Relaxed structures: KFeTe2

In KFeTe2, every K atom was replaced by Rb or Cs. Each began in the structure of KFeTe2, and the atoms and the lattice relaxed within its symmetry.

RbFeTe2 (C2/c), held on the lattice of KFeTe2, spin-polarized, relaxed in PBE (VASP):
{"group": "C2/c", "cell": {"a": 7.789, "b": 12.682, "c": 5.931, "beta": 113.03}, "sites": [["Fe", "4e", 0, 0.0009, 0.25], ["Rb", "4e", 0, 0.3655, 0.75], ["Te", "8f", 0.1995, 0.1166, 0.6021]]}
